Relaxed structures: InGaAl4As6

One point defect at a time was put into InGaAl4As6: As vacancy (site 1 of 6); As vacancy (site 2 of 6); As vacancy (site 6 of 6). The perfect cell has 36 atoms. Its lattice was held, and the atoms relaxed.

InGaAl4As6 (Cm), relaxed in r2SCAN:
{"group": "Cm", "cell": {"a": 17.707, "b": 4.062, "c": 8.131, "beta": 103.33}, "sites": [["Al", "2a", 0.1668, 0.5, 0.8332], ["Al", "2a", 0.3339, 0, 0.6706], ["Al", "2a", 0.4968, 0.5, 0.5032], ["Al", "2a", 0.4994, 0.5, 0.9955], ["As", "2a", 0.0733, 0, 0.2882], ["As", "2a", 0.0839, 0, 0.7914], ["As", "2a", 0.2538, 0.5, 0.6392], ["As", "2a", 0.2549, 0.5, 0.1156], ["As", "2a", 0.4147, 0, 0.4603], ["As", "2a", 0.4188, 0, 0.9557], ["Ga", "2a", 0.3367, 0, 0.1637], ["In", "2a", 0.1669, 0.5, 0.3333]]}

InGaAl4As6 (Cm), relaxed in PBEsol:
{"group": "Cm", "cell": {"a": 17.67, "b": 4.059, "c": 8.123, "beta": 103.35}, "sites": [["Al", "2a", 0.1667, 0.5, 0.8333], ["Al", "2a", 0.3338, 0, 0.6704], ["Al", "2a", 0.4968, 0.5, 0.5033], ["Al", "2a", 0.4994, 0.5, 0.9954], ["As", "2a", 0.0736, 0, 0.2884], ["As", "2a", 0.0839, 0, 0.7914], ["As", "2a", 0.2537, 0.5, 0.6389], ["As", "2a", 0.255, 0.5, 0.116], ["As", "2a", 0.4146, 0, 0.4599], ["As", "2a", 0.4188, 0, 0.956], ["Ga", "2a", 0.3366, 0, 0.1637], ["In", "2a", 0.167, 0.5, 0.3332]]}

InGaAl4As6 (Cm), relaxed in r2SCAN+D3(BJ)-ATM:
{"group": "Cm", "cell": {"a": 17.642, "b": 4.047, "c": 8.102, "beta": 103.34}, "sites": [["Al", "2a", 0.1667, 0.5, 0.8332], ["Al", "2a", 0.3338, 0, 0.6706], ["Al", "2a", 0.4968, 0.5, 0.5033], ["Al", "2a", 0.4994, 0.5, 0.9954], ["As", "2a", 0.0733, 0, 0.2882], ["As", "2a", 0.0839, 0, 0.7914], ["As", "2a", 0.2538, 0.5, 0.6393], ["As", "2a", 0.255, 0.5, 0.1156], ["As", "2a", 0.4147, 0, 0.4603], ["As", "2a", 0.4189, 0, 0.9556], ["Ga", "2a", 0.3367, 0, 0.1637], ["In", "2a", 0.167, 0.5, 0.3332]]}

A neutral As vacancy (site 1 of 6) in InGaAl4As6 (Cm), 36-atom cell, spin-polarized, relaxed in r2SCAN:
35
Lattice="-1.8694 -4.0619 7.9136 -6.984 -2.031 -7.9074 8.8534 -6.0929 -0.0062" pbc="T T T"
Ga -1.353 -6.096 -6.622
As 2.48 -8.219 -5.832
In -4.589 -3.926 -5.174
As -0.508 -6.097 -4.274
Al 0.861 -8.152 -3.976
Al 0.845 -4.055 -3.959
As 5.153 -6.096 -2.885
As -3.556 -3.872 -2.723
Al -2.331 -6.008 -2.609
Al -2.061 -1.782 -2.252
As 1.874 -8.128 -1.682
As -7.006 -6.077 -1.652
As 1.888 -4.035 -1.68
Al 3.276 -6.105 -1.321
Al -5.567 -4.057 -1.301
As -1.403 -10.204 -0.378
As -1.38 -6.127 -0.323
Al -0.291 -0.262 -0.332
Al 0.002 -8.193 -0.053
Al 0.194 -4.325 0.039
As -4.562 -8.113 0.936
As 4.309 -6.115 0.905
As -4.564 -4.058 0.937
Ga 5.772 -8.143 1.219
Ga -3.231 -6.08 1.353
As 0.759 -8.149 2.275
As 0.814 -3.972 2.322
In 2.256 -10.269 2.583
In 2.333 -6.107 2.62
As 6.454 -8.133 3.645
As -2.374 -6.072 3.695
Al -0.996 -4.053 3.979
As 3.28 -6.018 5.052
Al 4.597 -8.087 5.277
Al 1.385 -6.037 6.605

A neutral As vacancy (site 1 of 6) in InGaAl4As6 (Cm), 36-atom cell, spin-polarized, relaxed in PBEsol:
35
Lattice="-1.8678 -4.0592 7.9052 -6.9674 -2.0296 -7.8965 8.8352 -6.0888 -0.0087" pbc="T T T"
Ga -1.327 -6.12 -6.613
As 2.493 -8.207 -5.834
In -4.594 -3.952 -5.172
As -0.501 -6.093 -4.263
Al 0.874 -8.137 -3.973
Al 0.857 -4.05 -3.913
As 5.13 -6.089 -2.87
As -3.544 -3.865 -2.734
Al -2.328 -6.011 -2.587
Al -2.061 -1.798 -2.25
As 1.877 -8.115 -1.678
As -6.967 -6.083 -1.64
As 1.792 -4.018 -1.599
Al 3.237 -6.069 -1.298
Al -5.549 -4.047 -1.308
As -1.382 -10.179 -0.391
As -1.369 -6.08 -0.308
Al -0.252 -0.233 -0.331
Al 0.008 -8.146 -0.051
Al -0.122 -3.978 0.033
As -4.559 -8.153 0.937
As 4.392 -6.19 0.88
As -4.554 -4.104 0.935
Ga 5.825 -8.266 1.221
Ga -3.22 -6.131 1.338
As 0.761 -8.135 2.283
As 0.826 -3.998 2.284
In 2.253 -10.25 2.589
In 2.368 -6.115 2.568
As 6.481 -8.148 3.632
As -2.37 -6.072 3.697
Al -0.947 -4.076 3.975
As 3.268 -6.017 5.021
Al 4.589 -8.081 5.251
Al 1.372 -6.074 6.589

A neutral As vacancy (site 1 of 6) in InGaAl4As6 (Cm), 36-atom cell, spin-polarized, relaxed in r2SCAN+D3(BJ)-ATM:
35
Lattice="-1.8629 -4.047 7.8848 -6.9581 -2.0235 -7.8782 8.821 -6.0705 -0.0066" pbc="T T T"
Ga -1.345 -6.076 -6.599
As 2.471 -8.19 -5.814
In -4.57 -3.911 -5.151
As -0.507 -6.075 -4.258
Al 0.859 -8.122 -3.962
Al 0.842 -4.039 -3.942
As 5.134 -6.078 -2.871
As -3.541 -3.856 -2.709
Al -2.323 -5.988 -2.597
Al -2.051 -1.782 -2.231
As 1.867 -8.097 -1.677
As 1.873 -4.016 -1.669
As -6.981 -6.055 -1.643
Al 3.259 -6.079 -1.314
Al -5.548 -4.042 -1.295
As -1.395 -10.168 -0.381
As -1.375 -6.099 -0.32
Al -0.289 -0.267 -0.328
Al 0.002 -8.161 -0.054
Al 0.161 -4.269 0.035
As -4.545 -8.087 0.932
As 4.304 -6.101 0.898
As -4.544 -4.044 0.935
Ga 5.769 -8.124 1.202
Ga -3.22 -6.061 1.349
As 0.756 -8.12 2.268
As 0.811 -3.956 2.313
In 2.25 -10.232 2.575
In 2.328 -6.085 2.603
As 6.432 -8.105 3.625
As -2.369 -6.05 3.686
Al -0.99 -4.039 3.966
As 3.266 -5.996 5.03
Al 4.579 -8.058 5.252
Al 1.378 -6.017 6.58

A neutral As vacancy (site 2 of 6) in InGaAl4As6 (Cm), 36-atom cell, spin-polarized, relaxed in r2SCAN:
35
Lattice="-1.8694 -4.0619 7.9136 -6.984 -2.031 -7.9074 8.8534 -6.0929 -0.0062" pbc="T T T"
Ga -1.347 -6.081 -6.67
As 2.774 -7.926 -5.558
In -4.703 -4.016 -5.254
As -0.507 -6.097 -4.314
Al 0.909 -8.116 -3.994
As -3.727 -4.104 -2.795
Al -2.381 -2.068 -2.702
Al -2.304 -6.109 -2.618
As 1.855 -8.163 -1.677
As 1.865 -4.044 -1.709
As -6.997 -6.09 -1.646
Al 3.177 -6.111 -1.393
Al -5.611 -4.081 -1.191
As -1.409 -10.186 -0.453
As -1.382 -1.97 -0.42
As -1.341 -6.131 -0.345
Al -0.044 -4.05 -0.09
Al 0.029 -12.142 0.027
Al 0.015 -8.188 0.013
As 4.313 -6.102 0.787
As -4.582 -8.113 0.919
As -4.663 -4.067 1.123
Ga 5.638 -8.171 1.233
Ga -3.22 -6.064 1.273
As 0.733 -4.036 2.227
As 0.894 -8.323 2.331
In 2.265 -6.122 2.509
In 2.723 -10.133 3.507
As 6.494 -8.108 3.57
As -2.37 -6.095 3.609
Al -0.969 -8.131 3.903
Al -1.006 -4.054 3.963
As 3.256 -6.051 4.959
Al 4.595 -8.085 5.146
Al 1.397 -6.077 6.572

A neutral As vacancy (site 2 of 6) in InGaAl4As6 (Cm), 36-atom cell, spin-polarized, relaxed in PBEsol (doubtful):
35
Lattice="-1.8678 -4.0592 7.9052 -6.9674 -2.0296 -7.8965 8.8352 -6.0888 -0.0087" pbc="T T T"
Ga -1.346 -6.076 -6.658
As 2.784 -7.912 -5.542
In -4.693 -4.019 -5.236
As -0.504 -6.093 -4.311
Al 0.906 -8.112 -3.982
As -3.715 -4.089 -2.781
Al -2.405 -2.01 -2.717
Al -2.297 -6.109 -2.613
As 1.864 -8.142 -1.677
As 1.863 -4.039 -1.712
As -6.985 -6.082 -1.641
Al 3.22 -6.09 -1.445
Al -5.605 -4.072 -1.177
As -1.408 -10.177 -0.449
As -1.392 -1.961 -0.43
As -1.341 -6.129 -0.336
Al -0.048 -4.041 -0.105
Al 0.03 -12.133 0.033
Al 0.027 -8.182 0.014
As 4.305 -6.096 0.773
As -4.575 -8.104 0.927
Ga 5.618 -8.164 1.229
As -4.672 -4.064 1.151
Ga -3.218 -6.056 1.278
As 0.728 -4.036 2.217
As 0.919 -8.364 2.332
In 2.248 -6.134 2.478
In 2.73 -10.162 3.547
As 6.47 -8.109 3.564
As -2.366 -6.095 3.606
Al -0.96 -8.127 3.894
Al -1.007 -4.056 3.959
As 3.237 -6.057 4.931
Al 4.574 -8.094 5.151
Al 1.39 -6.071 6.564

A neutral As vacancy (site 2 of 6) in InGaAl4As6 (Cm), 36-atom cell, spin-polarized, relaxed in r2SCAN+D3(BJ)-ATM:
35
Lattice="-1.8629 -4.047 7.8848 -6.9581 -2.0235 -7.8782 8.821 -6.0705 -0.0066" pbc="T T T"
Ga -1.34 -6.06 -6.646
As 2.767 -7.892 -5.534
In -4.685 -4.001 -5.231
As -0.506 -6.074 -4.299
Al 0.905 -8.086 -3.977
As -3.714 -4.088 -2.777
Al -2.38 -2.051 -2.688
Al -2.295 -6.087 -2.608
As 1.851 -8.13 -1.672
As 1.863 -4.034 -1.705
As -6.973 -6.069 -1.639
Al 3.19 -6.091 -1.414
Al -5.595 -4.067 -1.182
As -1.405 -10.15 -0.455
As -1.377 -1.963 -0.417
As -1.336 -6.109 -0.341
Al -0.041 -4.036 -0.094
Al 0.029 -12.096 0.03
Al 0.017 -8.159 0.011
As 4.301 -6.08 0.775
As -4.566 -8.084 0.916
As -4.652 -4.052 1.126
Ga 5.617 -8.141 1.23
Ga -3.211 -6.042 1.27
As 0.728 -4.02 2.218
As 0.892 -8.295 2.323
In 2.259 -6.099 2.491
In 2.713 -10.091 3.505
As 6.467 -8.079 3.558
As -2.367 -6.071 3.599
Al -0.968 -8.099 3.891
Al -1.004 -4.04 3.95
As 3.242 -6.03 4.937
Al 4.57 -8.063 5.125
Al 1.39 -6.056 6.546

A neutral As vacancy (site 6 of 6) in InGaAl4As6 (Cm), 36-atom cell, relaxed in r2SCAN:
35
Lattice="-1.8694 -4.0619 7.9136 -6.984 -2.031 -7.9074 8.8534 -6.0929 -0.0062" pbc="T T T"
Ga -1.333 -6.064 -6.605
As 2.742 -8.026 -5.629
In -4.722 -4.076 -5.15
As -0.534 -6.086 -4.246
Al 0.96 -4.121 -3.97
Al 0.943 -8.051 -3.947
As -3.78 -4.053 -2.66
Al -2.366 -2.016 -2.616
Al -2.367 -6.083 -2.543
As 1.808 -8.064 -1.616
As -7.013 -6.119 -1.609
As 1.865 -4.093 -1.642
Al 3.323 -6.098 -1.49
Al -5.744 -4.034 -1.1
As -1.371 -10.159 -0.355
As -1.359 -2.058 -0.36
As -1.495 -6.068 -0.247
Al -0.065 -8.079 0.033
Al 8.842 -6.101 0.015
Al -0.022 -4.117 -0.01
As 4.259 -6.068 0.841
As -4.627 -8.142 0.995
Ga 5.858 -7.791 1.369
Ga -3.421 -5.996 1.414
In 2.879 -10.278 1.919
As 0.896 -8.321 2.257
As 0.752 -4.104 2.303
In 2.292 -6.175 2.628
As 6.531 -8.104 3.682
As -2.359 -6.154 3.671
Al -1.005 -4.112 3.992
As 3.303 -10.161 4.74
As 3.277 -6.099 5.062
Al 4.619 -8.15 5.291
Al 1.374 -6.121 6.633

A neutral As vacancy (site 6 of 6) in InGaAl4As6 (Cm), 36-atom cell, relaxed in PBEsol:
35
Lattice="-1.8678 -4.0592 7.9052 -6.9674 -2.0296 -7.8965 8.8352 -6.0888 -0.0087" pbc="T T T"
Al 1.852 -8.128 -7.867
As -2.754 -4.082 -6.901
Ga -1.326 -6.072 -6.593
As 2.77 -7.981 -5.616
In -4.723 -4.064 -5.144
As -0.531 -6.082 -4.239
Al 0.948 -8.047 -3.951
Al 0.964 -4.117 -3.977
As -3.765 -4.049 -2.664
Al -2.356 -2.01 -2.609
Al -2.361 -6.082 -2.54
As 1.81 -8.066 -1.613
As -6.994 -6.106 -1.591
As 1.855 -4.087 -1.648
Al 3.314 -6.091 -1.5
Al -5.71 -4.025 -1.098
As -1.369 -10.151 -0.348
As -1.371 -2.056 -0.349
As -1.503 -6.065 -0.237
Al -0.063 -8.073 0.041
Al -0.03 -4.109 -0.017
As 4.24 -6.056 0.832
Ga 5.761 -7.865 1.353
Ga -3.423 -6.004 1.416
In 2.943 -10.255 1.926
As 0.92 -8.346 2.256
As 0.746 -4.097 2.301
In 2.275 -6.171 2.612
As 6.511 -8.092 3.669
As -2.351 -6.143 3.67
Al -1.006 -4.094 3.998
As 3.297 -10.15 4.718
As 3.264 -6.095 5.044
Al 4.612 -8.14 5.286
Al 1.368 -6.114 6.624

A neutral As vacancy (site 6 of 6) in InGaAl4As6 (Cm), 36-atom cell, relaxed in r2SCAN+D3(BJ)-ATM:
35
Lattice="-1.8629 -4.047 7.8848 -6.9581 -2.0235 -7.8782 8.821 -6.0705 -0.0066" pbc="T T T"
Ga -1.328 -6.042 -6.581
As 2.739 -7.989 -5.607
In -4.704 -4.061 -5.127
As -0.534 -6.065 -4.23
Al 0.959 -4.108 -3.958
Al 0.942 -8.021 -3.934
As -3.768 -4.038 -2.644
Al -2.356 -2.009 -2.608
Al -2.359 -6.06 -2.532
As 1.799 -8.034 -1.61
As -6.987 -6.094 -1.601
As 1.857 -4.077 -1.637
Al 3.31 -6.075 -1.491
Al -5.722 -4.015 -1.086
As -1.367 -10.123 -0.353
As -1.356 -2.052 -0.359
As -1.495 -6.046 -0.241
Al -0.067 -8.049 0.035
Al 8.81 -6.079 0.018
Al -0.023 -4.103 -0.011
As 4.242 -6.046 0.833
As -4.61 -8.11 0.994
Ga 5.828 -7.773 1.362
Ga -3.414 -5.965 1.41
In 2.889 -10.24 1.904
As 0.899 -8.299 2.25
As 0.748 -4.089 2.295
In 2.283 -6.153 2.616
As 6.506 -8.075 3.668
As -2.349 -6.134 3.654
Al -1.002 -4.098 3.979
As 3.291 -10.124 4.715
As 3.264 -6.076 5.043
Al 4.602 -8.119 5.271
Al 1.367 -6.097 6.61
